Computed properties of Ga4AlP2Bi2Sb (Cm)

This crystal was built from Ga4AlP2Sb3 (Cm; itself made from GaSb by substitution) by replacing 66.7% of the Sb by Bi in an ordered pattern.

How was it computed?
r2SCAN: meta-GGA DFT, gave the structure
HSE06: hybrid DFT, relaxed for itself
PBEsol: plane-wave DFT, relaxed for itself

Computing times, on virtual CPUs of a shared AMD EPYC server
Method | k-points | One run
r2SCAN | 8×8×8 | 3.3 min on 2 CPUs
PBEsol | 8×8×8 | 2 min on 2 CPUs
HSE06 | 8×8×8 | 98 s on 16 CPUs
HSE12s | 8×8×8 | 1.9 min on 16 CPUs
One run is the wall time to compute the 10-atom cell from scratch, at fixed geometry with those k-points, plus any analysis of its bands, orbitals and charges, which differs between methods.

Spin-orbit coupling is left out of the properties listed below, though the crystal holds Bi and Sb. The formation energy's elemental references include orthorhombic P.

Where are the atoms?
{"space_group": "Cm (No. 8)", "abc_angstrom": [13.868, 4.199, 10.308], "angles": [90, 119.42, 90], "sites": [["Al", "2a", 0.5966, 0, 0.4281], ["P", "2a", 0.4032, 0, 0.3547], ["P", "2a", 0.192, 0, 0.5446], ["Ga", "2a", 0.0053, 0, 0.9995], ["Ga", "2a", 0.8203, 0, 0.2208], ["Ga", "2a", 0.3743, 0, 0.5667], ["Ga", "2a", 0.2045, 0, 0.7835], ["Bi", "2a", 0.61, 0, 0.1715], ["Bi", "2a", 0.9918, 0, 0.7301], ["Sb", "2a", 0.802, 0, 0.9505]]}

What does the calculation predict?
Property | r2SCAN | HSE06 | PBEsol
Band gap (eV) | 0.06 | 0.32 | 0.00
Formation energy (eV/atom) | −0.219 | −0.227 | −0.120
Volume per atom (Å³) | 26.14 | 26.16 | 25.90
Harmonic-mean electron mass (m_e) | n/a | 0.033 | n/a

The r2SCAN gap is so narrow that the bands may be crossed or inverted.

What is known of its stability?
At 0 K, r2SCAN finds no imaginary vibration at the zone centre. Its r2SCAN energy of mixing from Ga4AlP2Sb3 and Ga4AlP2Bi3 in the Cm structure is +4 meV/atom.